Relaxed structures: ScSi

In ScSi, one Sc atom in 14 was replaced by Ti or Hf. All runs used one cell of 28 atoms, in which the atoms and the lattice relaxed.

Ti substituting for Sc in ScSi (Cmcm), 1 in 14, relaxed in r2SCAN (VASP):
28
Lattice="-5.948 -4.9293 3.659 5.948 -4.9293 -3.659 7.9308 0 3.6592" pbc="T T T"
Sc 1.986 -6.309 -0.902
Sc 5.95 -6.3 -0.907
Si 7.937 -4.167 -0.931
Si 3.927 -4.112 -0.879
Sc -0.011 -8.49 0.934
Sc 3.976 -8.49 0.896
Si 0.012 -5.716 0.912
Si 3.953 -5.716 0.918
Si 7.941 -5.7 0.932
Si 11.89 -5.708 0.927
Ti 1.983 -3.615 0.915
Sc 5.958 -3.552 0.933
Sc 9.914 -3.544 0.912
Si 1.983 -0.9 0.915
Si 5.948 -9.054 2.744
Sc -1.984 -6.3 2.737
Sc 1.979 -6.309 2.731
Sc 5.948 -6.284 2.744
Si 0.039 -4.112 2.709
Si 3.924 -4.107 2.714
Sc 3.963 -1.377 2.737
Si -3.972 -4.167 2.76
Si 7.972 -4.107 2.775
Sc 7.933 -1.377 2.752
Si 0.006 -5.708 4.561
Si 3.955 -5.7 4.556
Sc 5.938 -3.552 4.556
Sc 1.982 -3.544 4.577

Ti substituting for Sc in ScSi (Cmcm), 1 in 14, relaxed in PBEsol (VASP):
28
Lattice="-5.8751 -4.8939 3.6363 5.8751 -4.8939 -3.6363 7.8334 0 3.6362" pbc="T T T"
Sc 1.962 -6.265 -0.898
Sc 5.877 -6.253 -0.9
Si 3.877 -4.075 -0.874
Si 7.84 -4.129 -0.926
Sc -0.011 -8.429 0.928
Sc 3.928 -8.429 0.89
Si 0.013 -5.682 0.906
Si 3.904 -5.682 0.912
Si 7.844 -5.668 0.926
Si 11.744 -5.675 0.921
Ti 1.958 -3.586 0.909
Sc 5.884 -3.527 0.925
Sc 9.792 -3.519 0.905
Si 1.958 -0.901 0.909
Si 5.875 -8.983 2.727
Sc -1.96 -6.253 2.719
Sc 1.955 -6.265 2.716
Sc 5.875 -6.239 2.727
Si -3.923 -4.129 2.745
Si 0.039 -4.075 2.692
Si 3.875 -4.071 2.698
Sc 3.916 -1.366 2.72
Sc 7.834 -1.366 2.735
Si 7.875 -4.071 2.757
Si 0.006 -5.675 4.533
Si 3.906 -5.668 4.529
Sc 1.958 -3.519 4.549
Sc 5.866 -3.527 4.529

Hf substituting for Sc in ScSi (Cmcm), 1 in 14, relaxed in r2SCAN (VASP):
28
Lattice="-5.9666 -4.9438 3.6655 5.9666 -4.9438 -3.6655 7.9556 0 3.6657" pbc="T T T"
Sc 1.993 -6.329 -0.913
Sc 5.97 -6.32 -0.914
Si 7.958 -4.165 -0.921
Si 3.97 -4.135 -0.907
Sc -0.004 -8.513 0.924
Sc 3.981 -8.513 0.909
Si 0.006 -5.738 0.914
Si 3.972 -5.738 0.919
Si 7.961 -5.728 0.927
Si 11.931 -5.733 0.921
Hf 1.989 -3.589 0.916
Sc 5.963 -3.565 0.928
Sc 9.947 -3.561 0.921
Si 1.989 -0.843 0.916
Si 5.967 -9.086 2.749
Sc -1.992 -6.32 2.747
Sc 1.985 -6.329 2.746
Sc 5.967 -6.312 2.749
Si 0.008 -4.135 2.739
Si 3.968 -4.13 2.743
Sc 3.974 -1.38 2.745
Si -3.98 -4.165 2.754
Si 7.966 -4.13 2.756
Sc 7.959 -1.38 2.754
Si 0.002 -5.733 4.578
Si 3.972 -5.728 4.571
Sc 1.987 -3.561 4.578
Sc 5.97 -3.565 4.571

Hf substituting for Sc in ScSi (Cmcm), 1 in 14, relaxed in PBEsol (VASP):
28
Lattice="-5.8954 -4.9092 3.6433 5.8954 -4.9092 -3.6433 7.8604 0 3.6431" pbc="T T T"
Sc 1.968 -6.284 -0.909
Sc 5.899 -6.276 -0.909
Si 3.926 -4.1 -0.905
Si 7.862 -4.125 -0.915
Sc -0.002 -8.453 0.916
Sc 3.933 -8.453 0.906
Si 0.004 -5.705 0.909
Si 3.926 -5.705 0.913
Si 7.865 -5.699 0.92
Si 11.789 -5.703 0.913
Hf 1.965 -3.559 0.911
Sc 5.891 -3.541 0.92
Sc 9.828 -3.538 0.914
Si 1.965 -0.835 0.911
Si 5.895 -9.016 2.732
Sc -1.969 -6.276 2.731
Sc 1.962 -6.284 2.73
Sc 5.895 -6.269 2.732
Si -3.932 -4.125 2.736
Si 0.004 -4.1 2.726
Si 3.924 -4.096 2.729
Si 7.867 -4.096 2.736
Sc 3.926 -1.369 2.728
Sc 7.864 -1.369 2.737
Si 3.925 -5.699 4.545
Sc 5.9 -3.541 4.545
Si 0.002 -5.703 4.551
Sc 1.963 -3.538 4.55
